Crystal record: ZrCuInAl (Pmmm)

ZrCuInAl was derived from ZrZnInAl (Pmmm) by replacing Zn by Cu.

The geometry is from r2SCAN (our DFT code, 500 eV cutoff) under symmetry constraints. Values from the hybrid HSE06 (our DFT code) follow a separate relaxation.

Computing times, on virtual CPUs of a shared AMD EPYC server
Method | k-points | One run
r2SCAN (our DFT code) | 9×9×9 | 43 s on 1 CPU
r2SCAN+SOC (our DFT code) | 9×9×9 | 88 s on 1 CPU
HSE12s (our DFT code) | 7×7×7 | 56 s on 2 CPUs
HSE06 (our DFT code) | 7×7×7 | 50 s on 2 CPUs
One run is the wall time to compute the 4-atom cell from scratch, at fixed geometry with those k-points, plus any analysis of its bands, orbitals and charges, which differs between methods.

The plasma energy is the unscreened one, from the bands' slopes on the Fermi surface, which was sampled on a fine grid of its own, and not on the k-mesh. It is not the plasmon's energy, which is shifted by transitions between bands. Among metals that have been measured, Drude fits to optical data mostly come within 10% of such values for simple and noble metals. They are up to about 40% lower for transition metals and their compounds, and lower still for strongly correlated ones. The mean over directions is a root mean square. The product ρλ of resistivity and mean free path follows from the Fermi surface alone, which was sampled on a fine grid of its own, and not on the k-mesh. It assumes one mean free path λ for all electrons, and gives neither ρ nor λ by itself. The smaller it is, the less resistivity a thin film's or wire's surfaces add. As a guide to real films it is rough: among metals that have been measured, fits to resistivity against thickness match it for some, and are larger for most, at times tenfold. The mean over directions is a harmonic one. HSE06 tends to make a metal's bands too wide and its moments too large, so a GGA is often nearer to measurement.

{"space_group": "Pmmm (No. 47)", "abc_angstrom": [4.063, 4.094, 4.276], "angles": [90, 90, 90], "sites": [["Al", "1f", 0.5, 0.5, 0], ["Cu", "1d", 0.5, 0, 0.5], ["Zr", "1a", 0, 0, 0], ["In", "1g", 0, 0.5, 0.5]]}

At 0 K, PBEsol in our DFT code finds an imaginary vibration in a supercell of 864 atoms, which may only come from too few k-points, though PBEsol in the program VASP finds no imaginary vibration at the zone centre.

Property | Method and value
Formation energy (eV/atom) | r2SCAN gives −0.342, HSE06 gives −0.358
Volume per atom (Å³) | r2SCAN gives 17.78, HSE06 gives 17.94
Drude plasma energy (mean over directions), in eV | r2SCAN gives 4.72
Resistivity times mean free path, ρλ (mean over directions), in 10⁻¹⁶ Ω m² | r2SCAN gives 16.2

It has no band gap in r2SCAN. It has none in HSE12s or HSE06 either.